Relaxed structures: Cd3ZnSSe3

Biaxial strain was applied to Cd3ZnSSe3 in the (001) plane. Positive strain is tensile. Indices refer to the conventional cell of the ordered crystal (Cm). The atoms and the rest of the lattice relaxed, so that the only stress is the imposed one.

Cd3ZnSSe3 (Cm), relaxed in PBE (CP2K):
{"group": "Cm", "cell": {"a": 15.854, "b": 4.242, "c": 7.4, "beta": 117.73}, "sites": [["Cd", "2a", 0.0011, 0.5, 0.8405], ["Cd", "2a", 0.2379, 0.5, 0.4017], ["Cd", "2a", 0.254, 0, 0.9224], ["S", "2a", 0.0526, 0.5, 0.2345], ["Se", "2a", 0.0632, 0, 0.7139], ["Se", "2a", 0.3107, 0, 0.639], ["Se", "2a", 0.3246, 0.5, 0.1632], ["Zn", "2a", 0.0042, 0, 0.3329]]}

Cd3ZnSSe3 (Cm), +1% biaxial strain in the (001) plane, relaxed in PBEsol (VASP):
{"group": "Cm", "cell": {"a": 15.448, "b": 4.192, "c": 7.196, "beta": 116.77}, "sites": [["Cd", "2a", 0.2455, 0.5, 0.4131], ["Cd", "2a", 0.2635, 0, 0.9265], ["Cd", "2a", 0.4987, 0, 0.8375], ["S", "2a", 0.4476, 0, 0.1314], ["Se", "2a", 0.1751, 0, 0.5139], ["Se", "2a", 0.189, 0.5, 0.0149], ["Se", "2a", 0.4361, 0.5, 0.5899], ["Zn", "2a", 0.4962, 0.5, 0.3245]]}

Cd3ZnSSe3 (Cm), +1% biaxial strain in the (001) plane, relaxed in PBE (CP2K):
{"group": "Cm", "cell": {"a": 15.795, "b": 4.284, "c": 7.361, "beta": 116.82}, "sites": [["Cd", "2a", 0.2456, 0.5, 0.4134], ["Cd", "2a", 0.2626, 0, 0.9255], ["Cd", "2a", 0.4992, 0, 0.8375], ["S", "2a", 0.4474, 0, 0.1312], ["Se", "2a", 0.1752, 0, 0.5131], ["Se", "2a", 0.1895, 0.5, 0.0161], ["Se", "2a", 0.4364, 0.5, 0.5901], ["Zn", "2a", 0.4959, 0.5, 0.3247]]}

Cd3ZnSSe3 (Cm), +2% biaxial strain in the (001) plane, relaxed in PBEsol (VASP):
{"group": "Cm", "cell": {"a": 15.358, "b": 4.234, "c": 7.153, "beta": 115.64}, "sites": [["Cd", "2a", 0.2451, 0.5, 0.4116], ["Cd", "2a", 0.264, 0, 0.9249], ["Cd", "2a", 0.4993, 0, 0.8373], ["S", "2a", 0.4475, 0, 0.1341], ["Se", "2a", 0.1748, 0, 0.5121], ["Se", "2a", 0.1894, 0.5, 0.0129], ["Se", "2a", 0.4357, 0.5, 0.5937], ["Zn", "2a", 0.496, 0.5, 0.3252]]}

Cd3ZnSSe3 (Cm), +2% biaxial strain in the (001) plane, relaxed in PBE (CP2K):
{"group": "Cm", "cell": {"a": 15.712, "b": 4.326, "c": 7.322, "beta": 115.73}, "sites": [["Cd", "2a", 0.2452, 0.5, 0.4123], ["Cd", "2a", 0.263, 0, 0.9243], ["Cd", "2a", 0.4999, 0, 0.8372], ["S", "2a", 0.4472, 0, 0.1333], ["Se", "2a", 0.1748, 0, 0.5115], ["Se", "2a", 0.1899, 0.5, 0.0145], ["Se", "2a", 0.436, 0.5, 0.5935], ["Zn", "2a", 0.4956, 0.5, 0.3251]]}

Cd3ZnSSe3 (Cm), +3% biaxial strain in the (001) plane, relaxed in PBEsol (VASP):
{"group": "Cm", "cell": {"a": 15.266, "b": 4.275, "c": 7.111, "beta": 114.49}, "sites": [["Cd", "2a", 0.2448, 0.5, 0.4102], ["Cd", "2a", 0.2644, 0, 0.9237], ["Cd", "2a", 0.4997, 0, 0.8367], ["S", "2a", 0.4472, 0, 0.1365], ["Se", "2a", 0.1746, 0, 0.5106], ["Se", "2a", 0.1898, 0.5, 0.011], ["Se", "2a", 0.4352, 0.5, 0.5972], ["Zn", "2a", 0.4961, 0.5, 0.3258]]}

Cd3ZnSSe3 (Cm), +3% biaxial strain in the (001) plane, relaxed in PBE (CP2K):
{"group": "Cm", "cell": {"a": 15.632, "b": 4.369, "c": 7.284, "beta": 114.64}, "sites": [["Cd", "2a", 0.0001, 0.5, 0.8361], ["Cd", "2a", 0.245, 0.5, 0.4117], ["Cd", "2a", 0.2633, 0, 0.9241], ["S", "2a", 0.447, 0, 0.135], ["Se", "2a", 0.1747, 0, 0.5108], ["Se", "2a", 0.19, 0.5, 0.0132], ["Se", "2a", 0.4357, 0.5, 0.596], ["Zn", "2a", 0.4958, 0.5, 0.3249]]}

Cd3ZnSSe3 (Cm), +3% biaxial strain in the (001) plane, other dimensions held, relaxed in PBEsol (VASP):
{"group": "Cm", "cell": {"a": 15.69, "b": 4.275, "c": 7.285, "beta": 116.38}, "sites": [["Cd", "2a", 0.2458, 0.5, 0.4129], ["Cd", "2a", 0.2624, 0, 0.926], ["Cd", "2a", 0.4992, 0, 0.8376], ["S", "2a", 0.4465, 0, 0.13], ["Se", "2a", 0.1757, 0, 0.5126], ["Se", "2a", 0.1892, 0.5, 0.015], ["Se", "2a", 0.4363, 0.5, 0.5915], ["Zn", "2a", 0.4968, 0.5, 0.3259]]}

Cd3ZnSSe3 (Cm), +3% biaxial strain in the (001) plane, other dimensions held, relaxed in PBE (CP2K):
{"group": "Cm", "cell": {"a": 16.03, "b": 4.369, "c": 7.447, "beta": 116.38}, "sites": [["Cd", "2a", 0.2458, 0.5, 0.4138], ["Cd", "2a", 0.2617, 0, 0.9255], ["Cd", "2a", 0.4999, 0, 0.8372], ["S", "2a", 0.4464, 0, 0.1298], ["Se", "2a", 0.1756, 0, 0.5122], ["Se", "2a", 0.1898, 0.5, 0.0167], ["Se", "2a", 0.4366, 0.5, 0.5915], ["Zn", "2a", 0.496, 0.5, 0.325]]}
